Relaxed structures: MgSiN2

Shear strain was applied to MgSiN2 between [010] and [001]. The strain is the decrease of the right angle between them, in hundredths of a radian. Only the atoms relaxed in the strained cells.

MgSiN2 (Pna21), relaxed in LDA (VASP):
{"group": "Pna2_1", "cell": {"a": 5.246, "b": 6.421, "c": 4.96}, "sites": [["Mg", "4a", 0.0838, 0.6228, 0.9884], ["N", "4a", 0.0494, 0.0963, 0.3482], ["N", "4a", 0.1081, 0.6548, 0.4095], ["Si", "4a", 0.0708, 0.1255, 0.9999]]}

MgSiN2 (Pna21), +2.25% shear strain between [010] and [001], relaxed in LDA (VASP):
{"group": "Pc", "cell": {"a": 4.96, "b": 5.246, "c": 8.025, "beta": 126.87}, "sites": [["Mg", "2a", 0.1355, 0.3338, 0.1237], ["Mg", "2a", 0.3893, 0.1661, 0.8781], ["N", "2a", 0.2471, 0.299, 0.5955], ["N", "2a", 0.5551, 0.2, 0.403], ["N", "2a", 0.7452, 0.3586, 0.1542], ["N", "2a", 0.9349, 0.1424, 0.8447], ["Si", "2a", 0.6253, 0.3208, 0.6258], ["Si", "2a", 0.8756, 0.179, 0.3748]]}

MgSiN2 (Pna21), +4.5% shear strain between [010] and [001], relaxed in LDA (VASP):
{"group": "Pc", "cell": {"a": 4.961, "b": 5.246, "c": 7.937, "beta": 126.06}, "sites": [["Mg", "2a", 0.1366, 0.3338, 0.1247], ["Mg", "2a", 0.3898, 0.166, 0.879], ["N", "2a", 0.2461, 0.2987, 0.5948], ["N", "2a", 0.5547, 0.1994, 0.4023], ["N", "2a", 0.7451, 0.3592, 0.1537], ["N", "2a", 0.9341, 0.1428, 0.8442], ["Si", "2a", 0.625, 0.3207, 0.6261], ["Si", "2a", 0.8765, 0.1789, 0.3751]]}

MgSiN2 (Pna21), +6.75% shear strain between [010] and [001], relaxed in LDA (VASP):
{"group": "Pc", "cell": {"a": 4.963, "b": 5.246, "c": 7.849, "beta": 125.24}, "sites": [["Mg", "2a", 0.1375, 0.3339, 0.1256], ["Mg", "2a", 0.3902, 0.1659, 0.88], ["N", "2a", 0.2452, 0.2986, 0.5941], ["N", "2a", 0.5543, 0.1986, 0.4016], ["N", "2a", 0.7452, 0.3599, 0.1531], ["N", "2a", 0.9334, 0.1431, 0.8437], ["Si", "2a", 0.6248, 0.3206, 0.6265], ["Si", "2a", 0.8774, 0.1788, 0.3754]]}
